Relaxed structures: TiNbRu3Ga

A uniaxial stress strained TiNbRu3Ga along [001]. Positive strain is tensile. Indices refer to the conventional cell of the ordered crystal (Amm2). The atoms and the rest of the lattice relaxed, so that the only stress is the imposed one.

TiNbRu3Ga (Amm2), relaxed in vdW-DF2 (VASP):
{"group": "Amm2", "cell": {"a": 3.203, "b": 4.43, "c": 13.371}, "sites": [["Ga", "2a", 0, 0, 0.6682], ["Nb", "2a", 0, 0, 0.0035], ["Ru", "2b", 0.5, 0, 0.1683], ["Ru", "2b", 0.5, 0, 0.4966], ["Ru", "2b", 0.5, 0, 0.8351], ["Ti", "2a", 0, 0, 0.3282]]}

TiNbRu3Ga (Amm2), relaxed in r2SCAN+D3(BJ)-ATM (our DFT code):
{"group": "Amm2", "cell": {"a": 3.111, "b": 4.303, "c": 12.966}, "sites": [["Ga", "2a", 0, 0, 0.6682], ["Nb", "2a", 0, 0, 0.004], ["Ru", "2b", 0.5, 0, 0.168], ["Ru", "2b", 0.5, 0, 0.4978], ["Ru", "2b", 0.5, 0, 0.8345], ["Ti", "2a", 0, 0, 0.3275]]}

TiNbRu3Ga (Amm2), relaxed in HSEsol (our DFT code):
{"group": "Amm2", "cell": {"a": 3.083, "b": 4.273, "c": 12.862}, "sites": [["Ga", "2a", 0, 0, 0.6685], ["Nb", "2a", 0, 0, 0.004], ["Ru", "2b", 0.5, 0, 0.1675], ["Ru", "2b", 0.5, 0, 0.4971], ["Ru", "2b", 0.5, 0, 0.8354], ["Ti", "2a", 0, 0, 0.3275]]}

TiNbRu3Ga (Amm2), -3% uniaxial strain along [001], relaxed in r2SCAN (our DFT code):
{"group": "Amm2", "cell": {"a": 3.142, "b": 4.364, "c": 12.606}, "sites": [["Ga", "2a", 0, 0, 0.6677], ["Nb", "2a", 0, 0, 0.0041], ["Ru", "2b", 0.5, 0, 0.1681], ["Ru", "2b", 0.5, 0, 0.4982], ["Ru", "2b", 0.5, 0, 0.8342], ["Ti", "2a", 0, 0, 0.3278]]}

TiNbRu3Ga (Amm2), -3% uniaxial strain along [001], relaxed in PBEsol (our DFT code):
{"group": "Amm2", "cell": {"a": 3.127, "b": 4.336, "c": 12.546}, "sites": [["Ga", "2a", 0, 0, 0.6676], ["Nb", "2a", 0, 0, 0.0038], ["Ru", "2b", 0.5, 0, 0.1684], ["Ru", "2b", 0.5, 0, 0.4983], ["Ru", "2b", 0.5, 0, 0.8339], ["Ti", "2a", 0, 0, 0.3281]]}

TiNbRu3Ga (Amm2), -3% uniaxial strain along [001], relaxed in vdW-DF2 (VASP):
{"group": "Amm2", "cell": {"a": 3.229, "b": 4.486, "c": 12.971}, "sites": [["Ga", "2a", 0, 0, 0.6676], ["Nb", "2a", 0, 0, 0.0037], ["Ru", "2b", 0.5, 0, 0.1685], ["Ru", "2b", 0.5, 0, 0.4972], ["Ru", "2b", 0.5, 0, 0.8346], ["Ti", "2a", 0, 0, 0.3285]]}

TiNbRu3Ga (Amm2), -3% uniaxial strain along [001], relaxed in HSEsol (our DFT code):
{"group": "Amm2", "cell": {"a": 3.106, "b": 4.32, "c": 12.476}, "sites": [["Ga", "2a", 0, 0, 0.668], ["Nb", "2a", 0, 0, 0.0041], ["Ru", "2b", 0.5, 0, 0.1678], ["Ru", "2b", 0.5, 0, 0.4977], ["Ru", "2b", 0.5, 0, 0.8349], ["Ti", "2a", 0, 0, 0.3276]]}

TiNbRu3Ga (Amm2), -3% uniaxial strain along [001], relaxed in HSE06 (our DFT code):
{"group": "Amm2", "cell": {"a": 3.125, "b": 4.352, "c": 12.564}, "sites": [["Ga", "2a", 0, 0, 0.668], ["Nb", "2a", 0, 0, 0.0041], ["Ru", "2b", 0.5, 0, 0.1676], ["Ru", "2b", 0.5, 0, 0.4975], ["Ru", "2b", 0.5, 0, 0.8351], ["Ti", "2a", 0, 0, 0.3277]]}

TiNbRu3Ga (Amm2), -1.5% uniaxial strain along [001], relaxed in r2SCAN (our DFT code):
{"group": "Amm2", "cell": {"a": 3.129, "b": 4.338, "c": 12.8}, "sites": [["Ga", "2a", 0, 0, 0.668], ["Nb", "2a", 0, 0, 0.004], ["Ru", "2b", 0.5, 0, 0.168], ["Ru", "2b", 0.5, 0, 0.4979], ["Ru", "2b", 0.5, 0, 0.8344], ["Ti", "2a", 0, 0, 0.3276]]}

TiNbRu3Ga (Amm2), -1.5% uniaxial strain along [001], relaxed in PBEsol (our DFT code):
{"group": "Amm2", "cell": {"a": 3.112, "b": 4.31, "c": 12.74}, "sites": [["Ga", "2a", 0, 0, 0.6678], ["Nb", "2a", 0, 0, 0.0038], ["Ru", "2b", 0.5, 0, 0.1683], ["Ru", "2b", 0.5, 0, 0.4981], ["Ru", "2b", 0.5, 0, 0.8341], ["Ti", "2a", 0, 0, 0.328]]}

TiNbRu3Ga (Amm2), -1.5% uniaxial strain along [001], relaxed in vdW-DF2 (VASP):
{"group": "Amm2", "cell": {"a": 3.214, "b": 4.458, "c": 13.172}, "sites": [["Ga", "2a", 0, 0, 0.6678], ["Nb", "2a", 0, 0, 0.0036], ["Ru", "2b", 0.5, 0, 0.1684], ["Ru", "2b", 0.5, 0, 0.4969], ["Ru", "2b", 0.5, 0, 0.8349], ["Ti", "2a", 0, 0, 0.3283]]}

TiNbRu3Ga (Amm2), -1.5% uniaxial strain along [001], relaxed in HSEsol (our DFT code):
{"group": "Amm2", "cell": {"a": 3.094, "b": 4.296, "c": 12.669}, "sites": [["Ga", "2a", 0, 0, 0.6682], ["Nb", "2a", 0, 0, 0.0041], ["Ru", "2b", 0.5, 0, 0.1676], ["Ru", "2b", 0.5, 0, 0.4974], ["Ru", "2b", 0.5, 0, 0.8352], ["Ti", "2a", 0, 0, 0.3275]]}

TiNbRu3Ga (Amm2), -1.5% uniaxial strain along [001], relaxed in HSE06 (our DFT code):
{"group": "Amm2", "cell": {"a": 3.113, "b": 4.328, "c": 12.758}, "sites": [["Ga", "2a", 0, 0, 0.6682], ["Nb", "2a", 0, 0, 0.004], ["Ru", "2b", 0.5, 0, 0.1674], ["Ru", "2b", 0.5, 0, 0.4973], ["Ru", "2b", 0.5, 0, 0.8354], ["Ti", "2a", 0, 0, 0.3277]]}

TiNbRu3Ga (Amm2), +1.5% uniaxial strain along [001], relaxed in r2SCAN (our DFT code):
{"group": "Amm2", "cell": {"a": 3.108, "b": 4.288, "c": 13.19}, "sites": [["Ga", "2a", 0, 0, 0.6685], ["Nb", "2a", 0, 0, 0.0038], ["Ru", "2b", 0.5, 0, 0.1679], ["Ru", "2b", 0.5, 0, 0.4976], ["Ru", "2b", 0.5, 0, 0.8347], ["Ti", "2a", 0, 0, 0.3275]]}

TiNbRu3Ga (Amm2), +1.5% uniaxial strain along [001], relaxed in PBEsol (our DFT code):
{"group": "Amm2", "cell": {"a": 3.091, "b": 4.259, "c": 13.128}, "sites": [["Ga", "2a", 0, 0, 0.6683], ["Nb", "2a", 0, 0, 0.0035], ["Ru", "2b", 0.5, 0, 0.1682], ["Ru", "2b", 0.5, 0, 0.4978], ["Ru", "2b", 0.5, 0, 0.8344], ["Ti", "2a", 0, 0, 0.3278]]}

TiNbRu3Ga (Amm2), +1.5% uniaxial strain along [001], relaxed in vdW-DF2 (VASP):
{"group": "Amm2", "cell": {"a": 3.193, "b": 4.403, "c": 13.573}, "sites": [["Ga", "2a", 0, 0, 0.6685], ["Nb", "2a", 0, 0, 0.0034], ["Ru", "2b", 0.5, 0, 0.1683], ["Ru", "2b", 0.5, 0, 0.4963], ["Ru", "2b", 0.5, 0, 0.8353], ["Ti", "2a", 0, 0, 0.3282]]}

TiNbRu3Ga (Amm2), +1.5% uniaxial strain along [001], relaxed in HSEsol (our DFT code):
{"group": "Amm2", "cell": {"a": 3.075, "b": 4.25, "c": 13.055}, "sites": [["Ga", "2a", 0, 0, 0.6688], ["Nb", "2a", 0, 0, 0.004], ["Ru", "2b", 0.5, 0, 0.1673], ["Ru", "2b", 0.5, 0, 0.4969], ["Ru", "2b", 0.5, 0, 0.8357], ["Ti", "2a", 0, 0, 0.3274]]}

TiNbRu3Ga (Amm2), +1.5% uniaxial strain along [001], relaxed in HSE06 (our DFT code):
{"group": "Amm2", "cell": {"a": 3.095, "b": 4.282, "c": 13.147}, "sites": [["Ga", "2a", 0, 0, 0.6688], ["Nb", "2a", 0, 0, 0.0039], ["Ru", "2b", 0.5, 0, 0.1671], ["Ru", "2b", 0.5, 0, 0.4967], ["Ru", "2b", 0.5, 0, 0.8359], ["Ti", "2a", 0, 0, 0.3275]]}

TiNbRu3Ga (Amm2), +3% uniaxial strain along [001], relaxed in r2SCAN (our DFT code):
{"group": "Amm2", "cell": {"a": 3.1, "b": 4.264, "c": 13.385}, "sites": [["Ga", "2a", 0, 0, 0.6688], ["Nb", "2a", 0, 0, 0.0037], ["Ru", "2b", 0.5, 0, 0.1678], ["Ru", "2b", 0.5, 0, 0.4974], ["Ru", "2b", 0.5, 0, 0.8349], ["Ti", "2a", 0, 0, 0.3274]]}

TiNbRu3Ga (Amm2), +3% uniaxial strain along [001], relaxed in PBEsol (our DFT code):
{"group": "Amm2", "cell": {"a": 3.083, "b": 4.235, "c": 13.322}, "sites": [["Ga", "2a", 0, 0, 0.6686], ["Nb", "2a", 0, 0, 0.0034], ["Ru", "2b", 0.5, 0, 0.1681], ["Ru", "2b", 0.5, 0, 0.4976], ["Ru", "2b", 0.5, 0, 0.8345], ["Ti", "2a", 0, 0, 0.3277]]}

TiNbRu3Ga (Amm2), +3% uniaxial strain along [001], relaxed in vdW-DF2 (VASP):
{"group": "Amm2", "cell": {"a": 3.186, "b": 4.377, "c": 13.773}, "sites": [["Ga", "2a", 0, 0, 0.6689], ["Nb", "2a", 0, 0, 0.0032], ["Ru", "2b", 0.5, 0, 0.1682], ["Ru", "2b", 0.5, 0, 0.496], ["Ru", "2b", 0.5, 0, 0.8356], ["Ti", "2a", 0, 0, 0.3281]]}

TiNbRu3Ga (Amm2), +3% uniaxial strain along [001], relaxed in r2SCAN+D3(BJ)-ATM (our DFT code):
{"group": "Amm2", "cell": {"a": 3.093, "b": 4.254, "c": 13.357}, "sites": [["Ga", "2a", 0, 0, 0.6688], ["Nb", "2a", 0, 0, 0.0037], ["Ru", "2b", 0.5, 0, 0.1679], ["Ru", "2b", 0.5, 0, 0.4975], ["Ru", "2b", 0.5, 0, 0.8348], ["Ti", "2a", 0, 0, 0.3273]]}

TiNbRu3Ga (Amm2), +3% uniaxial strain along [001], relaxed in HSEsol (our DFT code):
{"group": "Amm2", "cell": {"a": 3.067, "b": 4.228, "c": 13.248}, "sites": [["Ga", "2a", 0, 0, 0.6691], ["Nb", "2a", 0, 0, 0.0039], ["Ru", "2b", 0.5, 0, 0.1672], ["Ru", "2b", 0.5, 0, 0.4966], ["Ru", "2b", 0.5, 0, 0.8359], ["Ti", "2a", 0, 0, 0.3273]]}

TiNbRu3Ga (Amm2), +3% uniaxial strain along [001], relaxed in HSE06 (our DFT code):
{"group": "Amm2", "cell": {"a": 3.088, "b": 4.26, "c": 13.341}, "sites": [["Ga", "2a", 0, 0, 0.6691], ["Nb", "2a", 0, 0, 0.0038], ["Ru", "2b", 0.5, 0, 0.167], ["Ru", "2b", 0.5, 0, 0.4964], ["Ru", "2b", 0.5, 0, 0.8362], ["Ti", "2a", 0, 0, 0.3275]]}

TiNbRu3Ga (Amm2), +3% uniaxial strain along [001], other dimensions held, relaxed in r2SCAN (our DFT code):
{"group": "Amm2", "cell": {"a": 3.118, "b": 4.313, "c": 13.385}, "sites": [["Ga", "2a", 0, 0, 0.6687], ["Nb", "2a", 0, 0, 0.0037], ["Ru", "2b", 0.5, 0, 0.1676], ["Ru", "2b", 0.5, 0, 0.4972], ["Ru", "2b", 0.5, 0, 0.8352], ["Ti", "2a", 0, 0, 0.3275]]}

TiNbRu3Ga (Amm2), +3% uniaxial strain along [001], other dimensions held, relaxed in PBEsol (our DFT code):
{"group": "Amm2", "cell": {"a": 3.101, "b": 4.284, "c": 13.322}, "sites": [["Ga", "2a", 0, 0, 0.6685], ["Nb", "2a", 0, 0, 0.0034], ["Ru", "2b", 0.5, 0, 0.168], ["Ru", "2b", 0.5, 0, 0.4975], ["Ru", "2b", 0.5, 0, 0.8348], ["Ti", "2a", 0, 0, 0.3278]]}

TiNbRu3Ga (Amm2), +3% uniaxial strain along [001], other dimensions held, relaxed in vdW-DF2 (VASP):
{"group": "Amm2", "cell": {"a": 3.203, "b": 4.429, "c": 13.773}, "sites": [["Ga", "2a", 0, 0, 0.6688], ["Nb", "2a", 0, 0, 0.0032], ["Ru", "2b", 0.5, 0, 0.168], ["Ru", "2b", 0.5, 0, 0.4958], ["Ru", "2b", 0.5, 0, 0.8359], ["Ti", "2a", 0, 0, 0.3283]]}

TiNbRu3Ga (Amm2), +3% uniaxial strain along [001], other dimensions held, relaxed in HSEsol (our DFT code):
{"group": "Amm2", "cell": {"a": 3.084, "b": 4.272, "c": 13.248}, "sites": [["Ga", "2a", 0, 0, 0.669], ["Nb", "2a", 0, 0, 0.0038], ["Ru", "2b", 0.5, 0, 0.167], ["Ru", "2b", 0.5, 0, 0.4965], ["Ru", "2b", 0.5, 0, 0.8361], ["Ti", "2a", 0, 0, 0.3275]]}

TiNbRu3Ga (Amm2), +3% uniaxial strain along [001], other dimensions held, relaxed in HSE06 (our DFT code):
{"group": "Amm2", "cell": {"a": 3.104, "b": 4.304, "c": 13.341}, "sites": [["Ga", "2a", 0, 0, 0.669], ["Nb", "2a", 0, 0, 0.0038], ["Ru", "2b", 0.5, 0, 0.1668], ["Ru", "2b", 0.5, 0, 0.4963], ["Ru", "2b", 0.5, 0, 0.8364], ["Ti", "2a", 0, 0, 0.3277]]}
